Relaxed structures: Al2PBi

Biaxial strain was applied to Al2PBi in the (11-20) plane. Positive strain is tensile. Indices refer to the conventional cell of the ordered crystal (P3m1). The atoms and the rest of the lattice relaxed, so that the only stress is the imposed one.

Al2PBi (P3m1), +0.8% biaxial strain in the (11-20) plane, relaxed in PBEsol:
{"group": "Cm", "cell": {"a": 7.264, "b": 4.137, "c": 20.737, "beta": 90.0}, "sites": [["Al", "2a", 0.0009, 0, 0.4828], ["Al", "2a", 0.0012, 0, 0.0023], ["Al", "2a", 0.1666, 0.5, 0.3361], ["Al", "2a", 0.1671, 0.5, 0.8157], ["Al", "2a", 0.3334, 0, 0.6692], ["Al", "2a", 0.3347, 0, 0.1894], ["Bi", "2a", 0.3324, 0, 0.5371], ["Bi", "2a", 0.3327, 0, 0.0566], ["Bi", "2a", 0.4986, 0.5, 0.8707], ["P", "2a", 0.166, 0.5, 0.7011], ["P", "2a", 0.1673, 0.5, 0.2208], ["P", "2a", 0.4992, 0.5, 0.3682]]}

Al2PBi (P3m1), +1.6% biaxial strain in the (11-20) plane, relaxed in PBEsol:
{"group": "Cm", "cell": {"a": 7.322, "b": 4.111, "c": 20.902, "beta": 90.0}, "sites": [["Al", "2a", 0.0018, 0, 0.4823], ["Al", "2a", 0.0039, 0, 0.0022], ["Al", "2a", 0.1668, 0.5, 0.3356], ["Al", "2a", 0.1672, 0.5, 0.816], ["Al", "2a", 0.3332, 0, 0.6694], ["Al", "2a", 0.3354, 0, 0.189], ["Bi", "2a", 0.3306, 0, 0.5373], ["Bi", "2a", 0.3333, 0, 0.0565], ["Bi", "2a", 0.4965, 0.5, 0.8708], ["P", "2a", 0.1652, 0.5, 0.7016], ["P", "2a", 0.1673, 0.5, 0.2209], ["P", "2a", 0.4987, 0.5, 0.3682]]}

Al2PBi (P3m1), +2.4% biaxial strain in the (11-20) plane, relaxed in PBEsol:
{"group": "Cm", "cell": {"a": 7.379, "b": 4.094, "c": 21.067, "beta": 90.0}, "sites": [["Al", "2a", 0.0022, 0, 0.4821], ["Al", "2a", 0.0051, 0, 0.0021], ["Al", "2a", 0.1668, 0.5, 0.3355], ["Al", "2a", 0.1677, 0.5, 0.816], ["Al", "2a", 0.3331, 0, 0.6693], ["Al", "2a", 0.3359, 0, 0.1889], ["Bi", "2a", 0.3296, 0, 0.5373], ["Bi", "2a", 0.3332, 0, 0.0564], ["Bi", "2a", 0.4956, 0.5, 0.8708], ["P", "2a", 0.1649, 0.5, 0.7019], ["P", "2a", 0.1674, 0.5, 0.2212], ["P", "2a", 0.4983, 0.5, 0.3685]]}

Al2PBi (P3m1), +2.4% biaxial strain in the (11-20) plane, other dimensions held, relaxed in PBEsol:
{"group": "Cm", "cell": {"a": 7.379, "b": 4.161, "c": 21.067, "beta": 90.0}, "sites": [["Al", "2a", 0.0016, 0, 0.4825], ["Al", "2a", 0.0031, 0, 0.0024], ["Al", "2a", 0.1667, 0.5, 0.3357], ["Al", "2a", 0.1674, 0.5, 0.8162], ["Al", "2a", 0.3331, 0, 0.6693], ["Al", "2a", 0.3347, 0, 0.189], ["Bi", "2a", 0.331, 0, 0.5369], ["Bi", "2a", 0.3331, 0, 0.056], ["Bi", "2a", 0.4973, 0.5, 0.8705], ["P", "2a", 0.1657, 0.5, 0.7019], ["P", "2a", 0.1672, 0.5, 0.2211], ["P", "2a", 0.4991, 0.5, 0.3685]]}
